Relaxed structures: Ni2AgCuAl2

Biaxial strain was applied to Ni2AgCuAl2 in the (001) plane. Positive strain is tensile. Indices refer to the conventional cell of the ordered crystal (Amm2). The atoms and the rest of the lattice relaxed, so that the only stress is the imposed one.

Ni2AgCuAl2 (Amm2), +1.2% biaxial strain in the (001) plane, relaxed in PBEsol (GPAW):
{"group": "Amm2", "cell": {"a": 4.073, "b": 5.265, "c": 8.5}, "sites": [["Ag", "2a", 0, 0, 0.5012], ["Al", "2a", 0, 0, 0.9862], ["Al", "2b", 0.5, 0, 0.2695], ["Cu", "2b", 0.5, 0, 0.7544], ["Ni", "4d", 0, 0.2417, 0.2444]]}

Ni2AgCuAl2 (Amm2), +2.4% biaxial strain in the (001) plane, relaxed in PBEsol (GPAW):
{"group": "Amm2", "cell": {"a": 4.121, "b": 5.327, "c": 8.445}, "sites": [["Ag", "2a", 0, 0, 0.5019], ["Al", "2a", 0, 0, 0.9858], ["Al", "2b", 0.5, 0, 0.269], ["Cu", "2b", 0.5, 0, 0.7538], ["Ni", "4d", 0, 0.2403, 0.2447]]}

Ni2AgCuAl2 (Amm2), +3.6% biaxial strain in the (001) plane, relaxed in PBEsol (GPAW):
{"group": "Amm2", "cell": {"a": 4.169, "b": 5.39, "c": 8.388}, "sites": [["Ag", "2a", 0, 0, 0.5029], ["Al", "2a", 0, 0, 0.9851], ["Al", "2b", 0.5, 0, 0.2686], ["Cu", "2b", 0.5, 0, 0.7535], ["Ni", "4d", 0, 0.2384, 0.245]]}

Ni2AgCuAl2 (Amm2), +3.6% biaxial strain in the (001) plane, other dimensions held, relaxed in PBEsol (GPAW):
{"group": "Amm2", "cell": {"a": 4.169, "b": 5.39, "c": 8.553}, "sites": [["Ag", "2a", 0, 0, 0.5027], ["Al", "2a", 0, 0, 0.9848], ["Al", "2b", 0.5, 0, 0.2688], ["Cu", "2b", 0.5, 0, 0.7535], ["Ni", "4d", 0, 0.2391, 0.2451]]}
